Relaxed structures: In3GaTe3Se

In In3GaTe3Se, a fraction x of the Se atoms was replaced by S. Every composition used one cell of 16 atoms with 2 of these sites, and the atoms and the lattice relaxed.

In3GaTe3Se (P1), relaxed in PBEsol (GPAW):
16
Lattice="-2.1014 -1.2361 6.9383 4.2302 7.2477 0.0283 -4.2637 7.2672 0.0047" pbc="T T T"
In -2.146 10.808 0.081
In 2.101 10.799 0.093
Te -2.132 6.109 1.732
Te 2.115 6.1 1.744
Te 0.005 2.331 1.82
Te -0.012 9.588 1.836
In -4.25 4.927 3.48
In -0.003 4.917 3.492
Ga -2.138 8.37 3.586
Ga 2.109 8.36 3.598
Te -2.115 3.557 5.204
Se -4.249 7.282 5.18
Se -0.002 7.273 5.191
Te -2.131 10.814 5.22
In -2.123 6.126 6.764
In 2.124 6.116 6.776

In3GaTe3Se (P1), relaxed in LDA (CP2K):
16
Lattice="-2.0982 -1.2391 6.8983 4.2163 7.2456 0.0223 -4.245 7.2623 0.0043" pbc="T T T"
In -2.134 10.799 0.07
In 2.096 10.79 0.079
Te -2.124 6.1 1.719
Te 2.107 6.092 1.728
Te 0.004 2.338 1.803
Te -0.01 9.592 1.816
In -4.234 4.925 3.463
In -0.003 4.917 3.472
Ga -2.128 8.359 3.566
Ga 2.102 8.35 3.575
Se -4.235 7.272 5.15
Te -2.109 3.556 5.172
Se -0.004 7.263 5.159
Te -2.124 10.81 5.186
In -2.117 6.121 6.727
In 2.114 6.112 6.736

In6Ga2Te6SeS (P1), relaxed in LDA (CP2K):
16
Lattice="-2.0956 -1.2462 6.8481 4.2089 7.2278 0.0106 -4.2357 7.2434 -0.0057" pbc="T T T"
In -2.12 10.734 0.023
In 2.084 10.757 0.073
Te -2.116 6.085 1.695
Te 2.111 6.075 1.701
Te 0.008 2.321 1.784
Te -0.011 9.563 1.794
In 0.008 4.903 3.423
Ga -2.075 1.071 3.546
In -4.232 4.97 3.461
Ga -2.191 8.298 3.577
Te -2.105 3.546 5.13
S -4.205 7.224 5.117
Se -0.011 7.239 5.107
Te -2.115 10.77 5.123
In -2.059 -1.115 6.619
In -2.159 6.13 6.64

In3GaTe3S (P1), relaxed in PBEsol (GPAW):
16
Lattice="-2.0998 -1.2617 6.8248 4.2138 7.2333 -0.0046 -4.2446 7.2512 -0.018" pbc="T T T"
In -2.133 10.735 0.016
In 2.097 10.726 0.023
Te -2.118 6.09 1.668
Te 2.111 6.081 1.674
Te 0.01 2.308 1.788
Te -0.005 9.55 1.776
In -4.234 4.974 3.42
In -0.005 4.965 3.427
Ga -2.15 8.28 3.563
Ga 2.079 8.271 3.57
Te -2.106 3.536 5.099
S -4.232 7.223 5.089
S -0.003 7.214 5.096
Te -2.121 10.778 5.088
In -2.126 6.148 6.554
In 2.104 6.139 6.561

In3GaTe3S (P1), relaxed in LDA (CP2K):
16
Lattice="-2.0946 -1.2596 6.7921 4.1989 7.2169 -0.0069 -4.2285 7.234 -0.0172" pbc="T T T"
In -2.127 10.708 0.009
In 2.087 10.7 0.014
Te -2.113 6.072 1.662
Te 2.101 6.064 1.667
Te 0.005 2.312 1.772
Te -0.01 9.538 1.759
In -4.218 4.962 3.41
In -0.005 4.953 3.415
Ga -2.136 8.259 3.544
Ga 2.077 8.25 3.549
Te -2.103 3.527 5.074
S -4.216 7.203 5.067
S -0.003 7.194 5.072
Te -2.118 10.753 5.062
In -2.115 6.13 6.529
In 2.098 6.122 6.534
